Relaxed structures: Ti2InN3

One point defect at a time was put into Ti2InN3: N vacancy (next to 6 Ti); In-on-Ti antisite. The perfect cell has 24 atoms. Its lattice was held, and the atoms relaxed.

A neutral N vacancy (next to 6 Ti) in Ti2InN3 (P-3m1), 24-atom cell, relaxed in PBEsol (VASP):
{"group": "P-3m1", "cell": {"a": 6.135, "c": 7.663}, "sites": [["In", "1b", 0, 0, 0.5], ["In", "3f", 0, 0.5, 0.5], ["N", "2d", "1/3", "2/3", 0.6934], ["N", "3e", 0, 0.5, 0], ["N", "6i", 0.1658, 0.3316, 0.312], ["Ti", "2d", "1/3", "2/3", 0.1471], ["Ti", "6i", 0.1737, 0.3474, 0.8478]]}

A neutral In-on-Ti antisite in Ti2InN3 (P-3m1), 24-atom cell, relaxed in PBEsol (VASP):
{"group": "P3m1", "cell": {"a": 6.135, "c": 7.663}, "sites": [["In", "1a", 0, 0, 0.8331], ["In", "1b", "1/3", "2/3", 0.4945], ["In", "3d", 0.3352, 0.1676, 0.4996], ["N", "1a", 0, 0, 0.3154], ["N", "1b", "1/3", "2/3", 0.0009], ["N", "1c", "2/3", "1/3", 0.689], ["N", "3d", 0.1736, 0.3472, 0.68], ["N", "3d", 0.3411, 0.1705, 0.0058], ["N", "3d", 0.5005, 0.001, 0.3128], ["Ti", "1c", "2/3", "1/3", 0.1536], ["Ti", "3d", 0.0049, 0.5024, 0.8552], ["Ti", "3d", 0.1704, 0.3408, 0.1511]]}
